Relaxed structures: CaCu2GaGe

One point defect at a time was put into CaCu2GaGe: Ge-on-Cu antisite (5-fold site); Ge vacancy; Cu-on-Ge antisite. The perfect cell has 25 atoms. Its lattice was held, and the atoms relaxed.

CaCu2GaGe (Imm2), relaxed in PBEsol:
{"group": "Imm2", "cell": {"a": 4.005, "b": 4.073, "c": 10.433}, "sites": [["Ca", "2a", 0, 0, 0.001], ["Cu", "2a", 0, 0, 0.3851], ["Cu", "2b", 0, 0.5, 0.7436], ["Ga", "2b", 0, 0.5, 0.2605], ["Ge", "2a", 0, 0, 0.6113]]}

A neutral Ge-on-Cu antisite (5-fold site) in CaCu2GaGe (Imm2), 25-atom cell, relaxed in r2SCAN:
25
Lattice="-6.0594 -2.0591 -5.2181 -6.0594 -2.0591 5.2181 -2.0198 6.1772 -5.2181" pbc="T T T"
Cu -6.059 4.118 -7.899
Ga -8.061 2.22 -7.779
Ca -10.103 2.051 -5.244
Ca -6.062 2.059 -5.175
Ge -12.111 0.01 -4.083
Ge -4.048 -0.01 -4.083
Ge -4.053 4.096 -4.043
Ge -8.079 0 -3.948
Cu -8.036 -2.096 -2.674
Cu -4.065 2.032 -2.665
Cu -8.122 2.096 -2.674
Ga -10.154 0.006 -2.476
Ga -6.004 -0.006 -2.476
Ga -6.059 4.118 -2.492
Ge -2.02 2.059 -1.257
Cu -10.062 -2.06 -1.221
Cu -6.035 -2.028 -1.165
Cu -10.124 2.028 -1.165
Cu -6.097 2.06 -1.221
Ca -8.079 0 0.013
Ca -4.037 0 0.043
Ge -6.046 -2.037 1.175
Cu -6.034 0.027 2.553
Ga -8.098 -2.22 2.657
Ca -6.056 -2.051 5.192

A neutral Ge-on-Cu antisite (5-fold site) in CaCu2GaGe (Imm2), 25-atom cell, relaxed in PBEsol:
25
Lattice="-6.0078 -2.0365 -5.2167 -6.0078 -2.0365 5.2167 -2.0026 6.1094 -5.2167" pbc="T T T"
Cu -6.008 4.073 -7.897
Ga -7.988 2.204 -7.78
Ca -10.013 2.033 -5.243
Ca -6.013 2.037 -5.177
Ge -12.004 0.008 -4.092
Ge -4.017 -0.009 -4.092
Ge -8.01 0 -3.961
Ge -4.018 4.048 -4.046
Cu -7.972 -2.069 -2.667
Cu -4.032 2.008 -2.663
Cu -8.048 2.069 -2.667
Ga -10.065 0.006 -2.476
Ga -5.956 -0.006 -2.476
Ga -6.008 4.073 -2.486
Ge -2.003 2.036 -1.261
Cu -9.978 -2.037 -1.211
Cu -5.983 -2.002 -1.153
Cu -10.038 2.002 -1.153
Cu -6.043 2.037 -1.211
Ca -8.01 0 0.014
Ca -4 -0.001 0.039
Ge -5.995 -2.011 1.171
Cu -5.981 0.029 2.554
Ga -8.033 -2.204 2.653
Ca -6.008 -2.033 5.19

A neutral Ge vacancy in CaCu2GaGe (Imm2), 25-atom cell, relaxed in r2SCAN:
24
Lattice="-6.0594 -2.0591 -5.2181 -6.0594 -2.0591 5.2181 -2.0198 6.1772 -5.2181" pbc="T T T"
Cu -6.024 4.041 -7.877
Ga -8.104 2.017 -7.707
Ca -10.097 2.049 -5.269
Ca -6.048 2.071 -5.196
Ca -6.059 -2.059 -5.11
Ge -12.112 -0.059 -4.062
Ge -8.086 0.059 -4.062
Ge -3.902 -0.038 -3.966
Ge -4.178 4.156 -3.966
Cu -8.114 -1.982 -2.659
Cu -8.1 2.148 -2.676
Cu -4.04 2.059 -2.689
Ga -6.437 4.132 -2.562
Ga -10.099 0 -2.469
Ga -6.034 0.042 -2.489
Cu -6.059 -2.059 -1.309
Cu -10.109 -2.091 -1.172
Cu -2 2.006 -1.23
Cu -10.089 2.091 -1.172
Cu -6.08 2.112 -1.23
Ca -4.042 0.01 -0.051
Ca -8.091 -0.012 0.022
Cu -6.039 -0.089 2.542
Ga -7.702 -2.073 2.656

A neutral Ge vacancy in CaCu2GaGe (Imm2), 25-atom cell, relaxed in PBEsol:
24
Lattice="-6.0078 -2.0365 -5.2167 -6.0078 -2.0365 5.2167 -2.0026 6.1094 -5.2167" pbc="T T T"
Cu -6.041 4.002 -7.855
Ga -8.049 2.053 -7.688
Ca -10.019 2.011 -5.258
Ca -5.985 2.033 -5.195
Ca -6.008 -2.036 -5.144
Ge -12.023 -0.043 -4.074
Ge -8.003 0.043 -4.074
Ge -3.868 -0.044 -3.985
Ge -4.143 4.117 -3.985
Cu -4.005 2.036 -2.695
Cu -8.04 2.098 -2.693
Cu -7.977 -1.965 -2.638
Ga -6.393 4.076 -2.596
Ga -10.013 0 -2.475
Ga -5.969 -0.017 -2.472
Cu -10.006 -2.08 -1.185
Cu -1.98 1.999 -1.239
Cu -10.02 2.08 -1.185
Cu -6.031 2.074 -1.239
Cu -6.008 -2.036 -1.141
Ca -8.034 0.003 0.021
Ca -3.999 0.025 -0.041
Cu -5.978 -0.061 2.524
Ga -7.625 -2.039 2.621

A neutral Cu-on-Ge antisite in CaCu2GaGe (Imm2), 25-atom cell, relaxed in r2SCAN:
25
Lattice="-6.0594 -2.0591 -5.2181 -6.0594 -2.0591 5.2181 -2.0198 6.1772 -5.2181" pbc="T T T"
Cu -6.106 4.109 -7.893
Ga -8.06 2.089 -7.714
Ca -10.078 2.072 -5.215
Ca -6.064 2.095 -5.183
Ge -12.113 0.014 -4.078
Ge -8.085 -0.014 -4.078
Ge -4.048 -0.009 -4.036
Ge -4.032 4.127 -4.036
Cu -8.032 -2.05 -2.675
Cu -8.099 2.023 -2.65
Cu -4.04 2.059 -2.701
Ga -10.099 0 -2.508
Ga -6.079 -0.03 -2.496
Ga -6.107 4.128 -2.538
Cu -10.08 -2.067 -1.218
Cu -10.118 2.067 -1.218
Cu -6.058 2.067 -1.243
Cu -2.021 2.051 -1.243
Cu -6.059 -2.059 -1.128
Ca -8.075 -0.036 0.035
Ca -4.061 -0.013 0.003
Cu -6.059 -2.059 1.276
Cu -6.039 0.036 2.568
Ga -8.031 -2.069 2.68
Ca -6.059 -2.059 5.18

A neutral Cu-on-Ge antisite in CaCu2GaGe (Imm2), 25-atom cell, relaxed in PBEsol:
25
Lattice="-6.0078 -2.0365 -5.2167 -6.0078 -2.0365 5.2167 -2.0026 6.1094 -5.2167" pbc="T T T"
Cu -6.033 4.058 -7.89
Ga -8.003 2.047 -7.712
Ca -9.992 2.051 -5.223
Ca -6.016 2.068 -5.193
Ge -12.01 0.002 -4.078
Ge -8.016 -0.002 -4.078
Ge -3.995 -0.009 -4.04
Ge -4.015 4.082 -4.04
Cu -7.985 -2.021 -2.674
Cu -4.005 2.036 -2.693
Cu -8.026 2.016 -2.647
Ga -10.013 0 -2.495
Ga -6.015 -0.011 -2.495
Ga -6.089 4.082 -2.532
Cu -10 -2.045 -1.199
Cu -6.008 -2.036 -1.158
Cu -10.026 2.045 -1.199
Cu -2.007 2.022 -1.222
Cu -6.003 2.05 -1.222
Ca -8.002 -0.031 0.023
Ca -4.026 -0.015 -0.006
Cu -6.008 -2.036 1.219
Cu -5.993 0.02 2.57
Ga -7.93 -2.046 2.684
Ca -6.008 -2.036 5.205
